Crystal record: Cd3Sn3SSe5 (P3m1)

Cd3Sn3SSe5 was built from Cd3Zn3SSe5 (P3m1; itself made from CdSe by substitution) by replacing Zn by Mg, then replacing Mg by Sn.

Structure relaxed by PBE in our DFT code. Also run on that structure: the hybrid HSEsol (our DFT code). Relaxed separately: the machine-learned potential SevenNet-l3i5+D3(BJ).

Computing times, on virtual CPUs of a shared Intel Xeon (Granite Rapids) server
Method | k-points | One run
PBE (our DFT code) | 6×6×1 | 2.1 min on 1 CPU
LAK (VASP) | 6×6×1 | not given
HSEsol (our DFT code) | 4×4×1 | 4.5 min on 2 CPUs
SevenNet-l3i5+D3(BJ) | n/a | under 1 s on 1 CPU
One run is the wall time to compute the 12-atom cell from scratch, at fixed geometry with those k-points, plus any analysis of its bands, orbitals and charges, which differs between methods.

A machine-learned potential finds that this structure, once disturbed, distorts and gains at least 55 meV per atom. The HSEsol k-mesh misses a band edge, which was reached by a step of 0.17 eV along the PBE bands. The formation energy's elemental references include the S8 molecule.

The crystal is trigonal (P3m1). Its primitive cell in POSCAR format:
Cd3Sn3SSe5
1.0
2.1543 -3.7314 0
-4.3086 0 0
0 0 -24.5618
S Sn Se Cd
1 3 5 3
Direct
0.3333 0.6667 0.5376
0.3333 0.6667 0.6662
0.3333 0.6667 0.3396
0.6667 0.3333 0.1521
0.6667 0.3333 0.7234
0.3333 0.6667 0.8714
0.6667 0.3333 0.3957
0.6667 0.3333 0.0211
0.3333 0.6667 0.2102
0.6667 0.3333 0.8369
0.6667 0.3333 0.5096
0.3333 0.6667 0.9844

At 0 K, PBE finds a vibration that is very soft or unstable.

Method | Band gap (eV) | Formation energy (eV/atom) | Volume per atom (Å³) | Harmonic-mean electron mass (m_e)
PBE | 0.56 | −0.414 | 32.91 | 0.736
HSEsol | 0.86 | n/a | n/a | n/a
SevenNet-l3i5+D3(BJ) | n/a | −0.391 | 31.81 | n/a

In PBE the gap is indirect; the valence edge is mainly Se p and Sn s.